Relaxed structures from a DFT study of Ge on Si's site in Si3N4 (P63/m); Ge relaxed off the site, like an interstitial beside a vacancy

They can include metastable forms, forms that only their symmetry keeps from distorting, and reference structures, such as a clean host or a free molecule. Many lattices were held, and may come from another functional.

A supercell with the defect (1 Ge, 48 N and 35 Si atoms, charge -2), relaxed in r2SCAN:
84
Lattice="3.8027 -6.5864 5.8111 -7.6053 0 5.8111 -3.8027 -6.5864 -5.8111" pbc="T T T"
N -2.796 -8.76 -2.179
N -6.293 -6.418 -2.153
N -2.382 -4.59 -2.205
N -1.057 -11.166 -0.767
Si -3.597 -9.253 -0.717
N -5.193 -8.555 -0.728
N -8.98 -6.789 -0.727
N -1.46 -6.782 -0.733
Si -6.184 -5.44 -0.731
Si -1.59 -5.071 -0.741
N -4.766 -4.458 -0.744
N -1.383 -1.953 -0.73
Ge -0.121 -12.136 0.725
N -7.609 -8.779 0.726
N -2.821 -8.735 0.724
N 0.009 -8.68 0.738
Si -6.018 -8.106 0.734
Si -1.338 -7.781 0.726
Si -8.988 -7.729 0.735
N -6.179 -6.381 0.734
N -2.402 -4.592 0.72
Si -3.994 -3.924 0.703
N -3.811 -2.207 0.725
Si -2.23 -1.508 0.719
Si -2.502 -12.024 2.21
Si -5.429 -11.648 2.194
N -1.045 -11.174 2.225
N -3.85 -10.962 2.185
Si -3.599 -9.25 2.169
N -5.194 -8.556 2.188
N -8.973 -6.793 2.198
N -1.475 -6.782 2.182
Si -6.185 -5.439 2.189
Si 1.394 -5.437 2.173
Si -1.591 -5.076 2.176
Si -9.108 -5.043 2.175
N -7.527 -4.373 2.212
N -4.784 -4.431 2.167
N 0 -4.391 2.178
Si -7.387 -2.652 2.184
Si 0.208 -2.676 2.178
N -1.382 -1.958 2.174
Si -0.206 -10.545 3.547
N -7.615 -8.802 3.647
N -2.784 -8.762 3.621
N -0.022 -8.82 3.64
Si 1.561 -8.132 3.605
Si -1.378 -7.75 3.608
N -6.181 -6.387 3.641
N 1.29 -6.422 3.599
N -2.431 -4.604 3.63
Si -4.011 -3.912 3.626
N -6.583 -2.16 3.646
N -3.813 -2.205 3.612
Si -2.229 -1.529 3.633
Si -5.18 -1.148 3.639
N -6.213 -11.201 3.664
Si -7.828 -10.53 3.724
Si -6.025 -8.125 3.659
Si -8.982 -7.748 3.652
Si 1.296 -5.446 5.045
Si -5.309 -11.626 5.098
N -3.727 -10.961 5.061
Si -3.583 -9.242 5.081
N -5.154 -8.547 5.087
N -1.435 -6.796 5.075
Si -6.209 -5.429 5.095
Si -1.622 -5.071 5.086
N -7.6 -4.388 5.085
N -4.818 -4.389 5.076
N -0.05 -4.377 5.074
Si -7.401 -2.669 5.09
N -6.041 -11.157 6.542
N -2.771 -8.757 6.539
Si -6.074 -8.13 6.54
Si -1.376 -7.736 6.533
N 1.226 -6.388 6.537
N -6.102 -6.346 6.533
N -2.455 -4.627 6.543
N -6.564 -2.208 6.541
Si -4.034 -3.908 6.559
N -5.153 -8.538 7.995
N -1.431 -6.79 7.993
N -4.811 -4.408 8.023

A supercell with the defect (1 Ge, 120 N and 89 Si atoms, charge -2), relaxed in r2SCAN:
210
Lattice="0 -13.1728 0 -11.408 -6.5864 0 0 0 -14.5277" pbc="T T T"
N -9.842 -17.738 -13.801
N -11.396 -15.273 -13.801
N -6.569 -15.346 -13.801
Si -9.875 -14.72 -13.801
Si -5.178 -14.322 -13.801
N -2.578 -12.967 -13.801
N -9.905 -12.931 -13.801
Ge -0.12 -12.129 -13.801
N -6.265 -11.212 -13.801
Si -7.837 -10.484 -13.801
N -10.364 -8.791 -13.801
N -7.606 -8.772 -13.801
N -2.817 -8.735 -13.801
Si -6.015 -8.103 -13.801
Si -1.331 -7.787 -13.801
Si -8.987 -7.722 -13.801
N -6.175 -6.376 -13.801
N -2.402 -4.596 -13.801
Si -3.986 -3.915 -13.801
N -3.805 -2.201 -13.801
Si -2.225 -1.496 -13.801
Si -9.112 -18.207 -12.356
Si -10.016 -12.018 -12.358
Si -11.2 -9.257 -12.354
Si -3.594 -9.252 -12.36
Si -7.386 -15.824 -12.347
N -8.954 -15.125 -12.345
N -5.236 -13.377 -12.341
Si -2.502 -12.02 -12.316
Si -5.427 -11.653 -12.347
N -1.049 -11.166 -12.299
N -11.406 -10.974 -12.339
N -8.63 -10.968 -12.333
N -3.855 -10.96 -12.332
N -5.19 -8.555 -12.344
N -8.97 -6.786 -12.335
N -1.459 -6.786 -12.338
Si -6.185 -5.432 -12.345
Si -1.587 -5.079 -12.346
N -7.528 -4.372 -12.311
N -4.779 -4.432 -12.349
N -1.379 -1.951 -12.349
Si -0.215 -10.536 -10.976
N -9.999 -17.78 -10.912
N -6.578 -15.343 -10.883
Si -9.829 -14.711 -10.92
Si -5.183 -14.326 -10.89
N -10.003 -12.972 -10.898
N -2.509 -13.001 -10.864
N -6.248 -11.209 -10.883
Si -7.823 -10.49 -10.887
N -10.393 -8.752 -10.895
N -7.605 -8.778 -10.872
N -2.791 -8.768 -10.895
N -0.009 -8.806 -10.885
Si -6.013 -8.107 -10.893
Si -1.378 -7.755 -10.915
Si -8.985 -7.735 -10.896
N -6.177 -6.383 -10.889
N -2.414 -4.601 -10.885
Si -4.002 -3.921 -10.893
N -3.813 -2.209 -10.893
Si -2.229 -1.524 -10.893
Si -9.2 -18.234 -9.454
N -1.004 -11.022 -9.455
Si -7.401 -15.845 -9.446
N -8.983 -15.142 -9.446
N -5.225 -13.379 -9.433
Si -10.03 -12.027 -9.45
Si -2.418 -12.022 -9.445
Si -5.395 -11.655 -9.44
N -11.406 -10.978 -9.435
N -8.632 -10.996 -9.435
N -3.805 -10.979 -9.429
Si -11.2 -9.261 -9.447
Si -3.591 -9.266 -9.448
N -5.179 -8.562 -9.438
N -9.014 -6.79 -9.438
N -1.411 -6.8 -9.444
Si -6.223 -5.431 -9.442
Si -1.587 -5.077 -9.444
N -7.602 -4.392 -9.43
N -4.815 -4.419 -9.439
N -1.377 -1.968 -9.442
N -10.03 -17.79 -7.991
N -6.59 -15.353 -7.987
Si -9.82 -14.7 -7.996
Si -5.19 -14.331 -7.989
N -10.001 -12.972 -7.99
N -2.396 -12.968 -7.983
N -6.235 -11.204 -7.986
Si -7.82 -10.5 -7.989
Si -0.213 -10.508 -8.006
N -10.393 -8.761 -7.989
N -7.608 -8.783 -7.983
N -2.787 -8.764 -7.989
N -0.002 -8.789 -7.986
Si -6.014 -8.11 -7.99
Si -8.99 -7.74 -7.991
Si -1.38 -7.748 -7.995
N -6.194 -6.384 -7.988
N -2.426 -4.622 -7.988
Si -4.009 -3.916 -7.99
N -3.804 -2.198 -7.988
Si -2.213 -1.516 -7.991
Si -9.2 -18.239 -6.537
Si -7.4 -15.85 -6.537
N -8.983 -15.144 -6.537
N -5.218 -13.381 -6.537
Si -10.029 -12.025 -6.537
Si -2.415 -12.016 -6.537
Si -5.394 -11.656 -6.537
N -8.628 -11.001 -6.537
N -3.803 -10.98 -6.537
N -1.013 -11.001 -6.537
Si -11.201 -9.263 -6.537
Si -3.591 -9.264 -6.537
N -5.178 -8.56 -6.537
N -9.017 -6.793 -6.537
N -1.41 -6.798 -6.537
Si -6.224 -5.433 -6.537
Si -1.591 -5.075 -6.537
N -7.605 -4.395 -6.537
N -4.819 -4.416 -6.537
N -0.001 -4.394 -6.537
N -1.378 -1.973 -6.537
N -10.03 -17.79 -5.083
N -6.59 -15.353 -5.087
Si -9.82 -14.7 -5.078
Si -5.19 -14.331 -5.085
N -10.001 -12.972 -5.085
N -2.396 -12.968 -5.091
N -6.235 -11.204 -5.088
Si -7.82 -10.5 -5.085
Si -0.213 -10.508 -5.068
N -10.393 -8.761 -5.085
N -7.608 -8.783 -5.09
N -2.787 -8.764 -5.085
N -0.002 -8.789 -5.088
Si -6.014 -8.11 -5.084
Si -8.99 -7.74 -5.083
Si -1.38 -7.748 -5.079
N -6.194 -6.384 -5.086
N -2.426 -4.621 -5.086
Si -4.009 -3.916 -5.084
N -3.804 -2.198 -5.086
Si -2.213 -1.516 -5.084
Si -9.2 -18.234 -3.62
Si -7.401 -15.845 -3.628
N -8.983 -15.142 -3.629
N -5.225 -13.379 -3.641
Si -10.03 -12.027 -3.625
Si -2.418 -12.022 -3.629
Si -5.395 -11.655 -3.634
N -11.406 -10.978 -3.64
N -8.632 -10.996 -3.639
N -3.805 -10.979 -3.645
N -1.004 -11.022 -3.619
Si -11.2 -9.261 -3.627
Si -3.591 -9.266 -3.627
N -5.179 -8.562 -3.636
N -9.014 -6.79 -3.636
N -1.411 -6.8 -3.63
Si -6.223 -5.431 -3.632
Si -1.587 -5.076 -3.63
N -7.602 -4.392 -3.644
N -4.815 -4.419 -3.635
N -1.377 -1.968 -3.633
N -9.999 -17.78 -2.162
N -6.578 -15.344 -2.192
Si -9.829 -14.711 -2.154
Si -5.183 -14.326 -2.184
N -10.003 -12.972 -2.177
N -2.509 -13.001 -2.21
N -6.248 -11.209 -2.191
Si -7.823 -10.49 -2.187
N -10.393 -8.752 -2.179
N -7.605 -8.778 -2.201
N -2.791 -8.768 -2.179
N -0.009 -8.806 -2.189
Si -6.013 -8.107 -2.181
Si -1.378 -7.755 -2.16
Si -8.985 -7.735 -2.178
N -6.177 -6.383 -2.185
N -2.414 -4.601 -2.189
Si -4.002 -3.921 -2.181
N -3.813 -2.209 -2.182
Si -2.229 -1.524 -2.181
Si -0.215 -10.536 -2.098
Si -2.502 -12.02 -0.759
N -1.049 -11.166 -0.775
N -7.528 -4.372 -0.763
Si -9.112 -18.207 -0.718
Si -7.386 -15.824 -0.727
N -8.953 -15.125 -0.729
N -5.236 -13.377 -0.733
Si -10.016 -12.018 -0.716
Si -5.427 -11.653 -0.728
N -11.406 -10.974 -0.735
N -8.63 -10.968 -0.741
N -3.855 -10.96 -0.742
Si -11.2 -9.257 -0.72
Si -3.594 -9.252 -0.714
N -5.19 -8.555 -0.73
N -8.97 -6.786 -0.739
N -1.459 -6.786 -0.737
Si -6.185 -5.432 -0.729
Si -1.587 -5.079 -0.728
N -4.779 -4.432 -0.725
N -1.379 -1.951 -0.726

A supercell with the defect (1 Ge, 48 N and 35 Si atoms, charge -2), relaxed in HSE06:
84
Lattice="3.7991 -6.5802 5.8041 -7.5982 0 5.8041 -3.7991 -6.5802 -5.8041" pbc="T T T"
N -2.792 -8.753 -2.175
N -2.381 -4.585 -2.202
N -6.29 -6.416 -2.15
N -1.055 -11.165 -0.767
Si -3.593 -9.246 -0.716
N -5.188 -8.549 -0.727
N -8.973 -6.782 -0.727
N -1.459 -6.774 -0.732
Si -6.18 -5.437 -0.729
Si -1.589 -5.064 -0.74
N -4.763 -4.456 -0.743
N -1.381 -1.953 -0.73
Ge -0.122 -12.13 0.723
N -7.604 -8.771 0.724
N -2.819 -8.725 0.723
N 0.008 -8.669 0.737
Si -6.014 -8.101 0.734
Si -1.337 -7.772 0.726
Si -8.981 -7.72 0.734
N -6.174 -6.377 0.733
N -2.401 -4.587 0.72
Si -3.992 -3.921 0.702
N -3.806 -2.206 0.724
Si -2.225 -1.509 0.718
Si -2.501 -12.017 2.208
Si -5.423 -11.636 2.191
N -1.042 -11.173 2.224
N -3.846 -10.952 2.182
Si -3.595 -9.242 2.167
N -5.19 -8.55 2.186
N -8.966 -6.787 2.196
N -1.474 -6.775 2.18
Si -6.181 -5.437 2.187
Si 1.39 -5.434 2.17
Si -1.59 -5.069 2.173
Si -9.1 -5.038 2.173
N -7.521 -4.37 2.209
N -4.781 -4.429 2.165
N 0 -4.387 2.176
Si -7.378 -2.651 2.181
Si 0.209 -2.675 2.176
N -1.379 -1.958 2.172
Si -0.208 -10.538 3.544
N -7.609 -8.796 3.643
N -2.781 -8.754 3.616
N -0.023 -8.815 3.636
Si 1.558 -8.129 3.6
Si -8.973 -7.741 3.648
Si -1.375 -7.742 3.603
N -6.177 -6.384 3.637
N 1.286 -6.42 3.593
N -2.43 -4.599 3.626
Si -4.009 -3.91 3.621
N -6.575 -2.159 3.641
N -3.811 -2.205 3.607
Si -2.227 -1.531 3.629
Si -5.173 -1.146 3.633
N -6.208 -11.19 3.659
Si -7.823 -10.522 3.719
Si -6.021 -8.121 3.655
Si 1.293 -5.446 5.038
Si -5.305 -11.615 5.091
N -3.724 -10.951 5.055
Si -3.578 -9.234 5.075
N -5.149 -8.54 5.081
N -1.433 -6.789 5.069
Si -6.205 -5.426 5.089
Si -1.621 -5.065 5.08
N -7.593 -4.385 5.078
N -4.815 -4.387 5.07
N -0.049 -4.373 5.068
Si -7.392 -2.668 5.083
N -6.039 -11.152 6.534
N -2.766 -8.749 6.531
Si -6.068 -8.123 6.532
Si -1.371 -7.728 6.525
N 1.223 -6.385 6.529
N -6.096 -6.342 6.525
N -2.455 -4.622 6.534
N -6.557 -2.208 6.533
Si -4.033 -3.904 6.551
N -5.147 -8.532 7.984
N -1.429 -6.782 7.983
N -4.808 -4.406 8.013

A supercell with the defect (1 Ge, 48 N and 35 Si atoms, charge -2), relaxed in PBEsol:
84
Lattice="3.8129 -6.6042 5.8211 -7.6259 0 5.8211 -3.8129 -6.6042 -5.8211" pbc="T T T"
N -2.793 -8.783 -2.181
N -6.323 -6.448 -2.156
N -2.393 -4.591 -2.208
N -1.066 -11.206 -0.765
Si -3.597 -9.281 -0.717
N -5.202 -8.587 -0.729
N -9.008 -6.794 -0.728
N -1.457 -6.792 -0.731
Si -6.208 -5.464 -0.732
Si -1.598 -5.074 -0.741
N -4.786 -4.476 -0.746
N -1.377 -1.963 -0.732
Ge -0.123 -12.199 0.726
N -7.634 -8.801 0.725
N -2.823 -8.751 0.725
N 0.005 -8.73 0.741
Si -6.033 -8.14 0.735
Si -1.332 -7.799 0.728
Si -9.009 -7.738 0.737
N -6.202 -6.409 0.734
N -2.414 -4.595 0.722
Si -4.016 -3.934 0.704
N -3.819 -2.213 0.727
Si -2.229 -1.523 0.72
Si -2.516 -12.066 2.215
Si -5.448 -11.666 2.197
N -1.052 -11.215 2.227
N -3.86 -10.99 2.187
Si -3.598 -9.276 2.173
N -5.204 -8.589 2.193
N -9 -6.8 2.203
N -1.473 -6.793 2.183
Si -6.21 -5.465 2.193
Si 1.389 -5.463 2.176
Si -1.598 -5.08 2.179
Si -9.138 -5.043 2.178
N -7.547 -4.385 2.217
N -4.806 -4.448 2.17
N 0 -4.403 2.183
Si -7.395 -2.661 2.187
Si 0.221 -2.687 2.183
N -1.375 -1.968 2.178
Si -0.218 -10.576 3.553
N -2.78 -8.783 3.626
Si 1.568 -8.168 3.61
Si -1.37 -7.761 3.614
N 1.281 -6.453 3.604
N -6.204 -6.416 3.647
N -2.444 -4.608 3.635
Si -4.035 -3.923 3.631
N -3.825 -2.213 3.617
Si -2.232 -1.546 3.639
Si -5.185 -1.14 3.644
N -6.236 -11.219 3.67
Si -7.862 -10.559 3.732
N -7.637 -8.828 3.651
N -0.022 -8.848 3.651
Si -6.039 -8.16 3.666
Si -9 -7.761 3.659
N -6.589 -2.164 3.652
Si -5.329 -11.642 5.107
N -3.736 -10.99 5.069
Si -3.58 -9.268 5.089
N -5.162 -8.579 5.097
N -1.435 -6.804 5.083
Si -6.235 -5.455 5.104
Si 1.292 -5.472 5.053
Si -1.631 -5.074 5.095
N -7.62 -4.401 5.094
N -4.844 -4.405 5.085
N -0.05 -4.389 5.083
Si -7.409 -2.679 5.098
N -2.765 -8.779 6.55
Si -1.368 -7.746 6.544
N -6.125 -6.379 6.544
N 1.225 -6.417 6.548
N -6.068 -11.168 6.554
Si -6.091 -8.17 6.551
N -2.471 -4.63 6.553
Si -4.06 -3.916 6.57
N -6.571 -2.213 6.553
N -5.159 -8.569 8.007
N -1.432 -6.796 8.006
N -4.835 -4.424 8.038
